Relaxed structures: Nb2ZnAl3

In Nb2ZnAl3, one Zn atom in 6 was replaced by Li or Ni. All runs used one cell of 36 atoms, in which the atoms and the lattice relaxed.

Nb2ZnAl3 (P63/mmc), relaxed in PBEsol:
{"group": "P6_3/mmc", "cell": {"a": 5.112, "c": 8.077}, "sites": [["Al", "6h", 0.1712, 0.3424, 0.75], ["Nb", "4f", "1/3", "2/3", 0.0662], ["Zn", "2a", 0, 0, 0]]}

Nb2ZnAl3 (P63/mmc), relaxed in HISS:
{"group": "P6_3/mmc", "cell": {"a": 5.114, "c": 8.088}, "sites": [["Al", "6h", 0.1716, 0.3432, 0.75], ["Nb", "4f", "1/3", "2/3", 0.067], ["Zn", "2a", 0, 0, 0]]}

Nb2ZnAl3 (P63/mmc), relaxed in HSE06:
{"group": "P6_3/mmc", "cell": {"a": 5.13, "c": 8.111}, "sites": [["Al", "6h", 0.1716, 0.3433, 0.75], ["Nb", "4f", "1/3", "2/3", 0.0667], ["Zn", "2a", 0, 0, 0]]}

Li substituting for Zn in Nb2ZnAl3 (P63/mmc), 1 in 6, relaxed in r2SCAN:
{"group": "R-3", "cell": {"a": 8.895, "c": 24.31}, "sites": [["Al", "18f", 0.0001, 0.83, 0.081], ["Al", "18f", 0.0008, 0.8292, 0.7505], ["Al", "18f", 0.001, 0.1719, 0.5832], ["Li", "3a", 0, 0, 0], ["Nb", "18f", 0.0001, 0.664, 0.9777], ["Nb", "18f", 0.0004, 0.6662, 0.8552], ["Zn", "3b", 0, 0, 0.5], ["Zn", "6c", 0, 0, 0.1657], ["Zn", "6c", 0, 0, 0.3332]]}

Li substituting for Zn in Nb2ZnAl3 (P63/mmc), 1 in 6, relaxed in PBEsol:
{"group": "R-3", "cell": {"a": 8.859, "c": 24.191}, "sites": [["Al", "18f", 0.0001, 0.1701, 0.0807], ["Al", "18f", 0.001, 0.1718, 0.7506], ["Al", "18f", 0.0012, 0.8291, 0.5832], ["Li", "3a", 0, 0, 0], ["Nb", "18f", 0.0001, 0.3364, 0.9778], ["Nb", "18f", 0.0004, 0.3329, 0.1885], ["Zn", "3b", 0, 0, 0.5], ["Zn", "6c", 0, 0, 0.1655], ["Zn", "6c", 0, 0, 0.3332]]}

Li substituting for Zn in Nb2ZnAl3 (P63/mmc), 1 in 6, relaxed in HISS:
{"group": "R-3", "cell": {"a": 8.863, "c": 24.213}, "sites": [["Al", "18f", 0.0001, 0.1703, 0.0806], ["Al", "18f", 0.0009, 0.1722, 0.7505], ["Al", "18f", 0.0012, 0.8287, 0.5832], ["Li", "3a", 0, 0, 0], ["Nb", "18f", 0.0001, 0.3361, 0.9776], ["Nb", "18f", 0.0004, 0.3343, 0.8554], ["Zn", "3b", 0, 0, 0.5], ["Zn", "6c", 0, 0, 0.1655], ["Zn", "6c", 0, 0, 0.3332]]}

Li substituting for Zn in Nb2ZnAl3 (P63/mmc), 1 in 6, relaxed in HSE06:
{"group": "R-3", "cell": {"a": 8.889, "c": 24.279}, "sites": [["Al", "18f", 0.0001, 0.1703, 0.0804], ["Al", "18f", 0.001, 0.1723, 0.7506], ["Al", "18f", 0.0012, 0.8287, 0.5832], ["Li", "3a", 0, 0, 0], ["Nb", "18f", 0.0001, 0.3361, 0.9777], ["Nb", "18f", 0.0004, 0.3343, 0.8553], ["Zn", "3b", 0, 0, 0.5], ["Zn", "6c", 0, 0, 0.1654], ["Zn", "6c", 0, 0, 0.3332]]}

Ni substituting for Zn in Nb2ZnAl3 (P63/mmc), 1 in 6, relaxed in r2SCAN:
{"group": "R-3", "cell": {"a": 8.883, "c": 24.228}, "sites": [["Al", "18f", 0, 0.8319, 0.9214], ["Al", "18f", 0.0016, 0.1723, 0.7508], ["Al", "18f", 0.0019, 0.829, 0.5833], ["Nb", "18f", 0, 0.3326, 0.1889], ["Nb", "18f", 0.0002, 0.3356, 0.9774], ["Ni", "3a", 0, 0, 0], ["Zn", "3b", 0, 0, 0.5], ["Zn", "6c", 0, 0, 0.1647], ["Zn", "6c", 0, 0, 0.333]]}

Ni substituting for Zn in Nb2ZnAl3 (P63/mmc), 1 in 6, relaxed in PBEsol:
{"group": "R-3", "cell": {"a": 8.849, "c": 24.109}, "sites": [["Al", "18f", 0.0001, 0.1684, 0.9215], ["Al", "18f", 0.0017, 0.8292, 0.7508], ["Al", "18f", 0.0019, 0.1729, 0.5833], ["Nb", "18f", 0, 0.6675, 0.1889], ["Nb", "18f", 0.0002, 0.6646, 0.9773], ["Ni", "3a", 0, 0, 0], ["Zn", "3b", 0, 0, 0.5], ["Zn", "6c", 0, 0, 0.1646], ["Zn", "6c", 0, 0, 0.333]]}

Ni substituting for Zn in Nb2ZnAl3 (P63/mmc), 1 in 6, relaxed in HISS:
{"group": "R-3", "cell": {"a": 8.85, "c": 24.143}, "sites": [["Al", "18f", 0, 0.1682, 0.9222], ["Al", "18f", 0.002, 0.8289, 0.7509], ["Al", "18f", 0.0023, 0.1737, 0.5833], ["Nb", "18f", 0, 0.6675, 0.189], ["Nb", "18f", 0.0002, 0.6637, 0.9772], ["Ni", "3a", 0, 0, 0], ["Zn", "3b", 0, 0, 0.5], ["Zn", "6c", 0, 0, 0.1643], ["Zn", "6c", 0, 0, 0.333]]}

Ni substituting for Zn in Nb2ZnAl3 (P63/mmc), 1 in 6, relaxed in HSE06:
{"group": "R-3", "cell": {"a": 8.879, "c": 24.207}, "sites": [["Al", "18f", 0.0001, 0.8317, 0.9223], ["Al", "18f", 0.0021, 0.1732, 0.751], ["Al", "18f", 0.0023, 0.8286, 0.5833], ["Nb", "18f", 0.0001, 0.3325, 0.189], ["Nb", "18f", 0.0002, 0.3365, 0.9772], ["Ni", "3a", 0, 0, 0], ["Zn", "3b", 0, 0, 0.5], ["Zn", "6c", 0, 0, 0.1643], ["Zn", "6c", 0, 0, 0.333]]}
